Crystal record: Ti2IrPtNi2Ga2 (P-4m2)

Ti2IrPtNi2Ga2 was modelled from Ti2IrPtNi2Al2 (P-4m2) by replacing Al by Ga.

Structure relaxed by r2SCAN in our DFT code. Also run on that structure: BLYP (VASP). Relaxed separately: the hybrid HSE06 (our DFT code) and the machine-learned potential PET-OMat-S.

Computing times, on virtual CPUs of a shared Intel Xeon server
Method | k-points | One run
r2SCAN (our DFT code) | 9×9×7 | 2.9 min on 1 CPU
BLYP (VASP) | 9×9×7 | not given
r2SCAN (our DFT code, second run) | 9×9×7 | 94 s on 1 CPU
HSE06 (our DFT code) | 7×7×6 | 2.4 min on 6 CPUs
PET-OMat-S | n/a | under 1 s on 1 CPU
PBEsol+DMFT (w2dynamics) | 8×8×6 | not given
One run is the wall time to compute the 8-atom cell from scratch, at fixed geometry with those k-points, plus any analysis of its bands, orbitals and charges, which differs between methods. DMFT's k-points and times are for primitive cells, which can have fewer atoms, and one run covers its bands and all the iterations of its loop.

A machine-learned potential finds that this structure, once disturbed, distorts and gains at least 28 meV per atom. The properties listed below are for a state with no moment on Ni. HSE06 tends to make a metal's bands too wide and its moments too large, so a GGA is often nearer to measurement. The density of states is a broadened average over interpolated bands, and can be 20% or more from the value at the Fermi level itself.

The crystal is tetragonal (P-4m2). Its primitive cell in extended XYZ format, in Å:
8
Lattice="4.3708 0 0 0 4.3708 0 0 0 5.7514" pbc="T T T"
Ga 0 2.185 4.319
Ga 2.185 0 1.433
Ti 0 2.185 1.418
Ti 2.185 0 4.333
Ni 0 0 0
Ni 2.185 2.185 2.876
Ir 2.185 2.185 0
Pt 0 0 2.876

At 0 K, PET-OMat-S finds it unstable, with imaginary vibration at the zone centre (down to 65i cm⁻¹).

Formation energy (eV/atom): r2SCAN gives −0.694, HSE06 gives −0.767, PET-OMat-S gives −0.648
Volume per atom (Å³): r2SCAN gives 13.73, HSE06 gives 13.70, PET-OMat-S gives 14.06
Density of states at E_F (states/eV per atom): r2SCAN gives 0.80, HSE06 gives 0.56, BLYP gives 0.87

It has no band gap in r2SCAN, and the states at the Fermi level are mainly Ti d and Ni d. It has none in HSE06 either. Dynamical mean-field theory (PBEsol+DMFT in w2dynamics; U = 8.5 eV and J = 0.93 eV on Ni d; U = 3.7 eV and J = 0.57 eV on Ti d) describes the paramagnet at 600 K. Such results depend on U and J. The paramagnet is a Fermi liquid. It has a mass enhancement of 1.3 and no large unscreened d moment.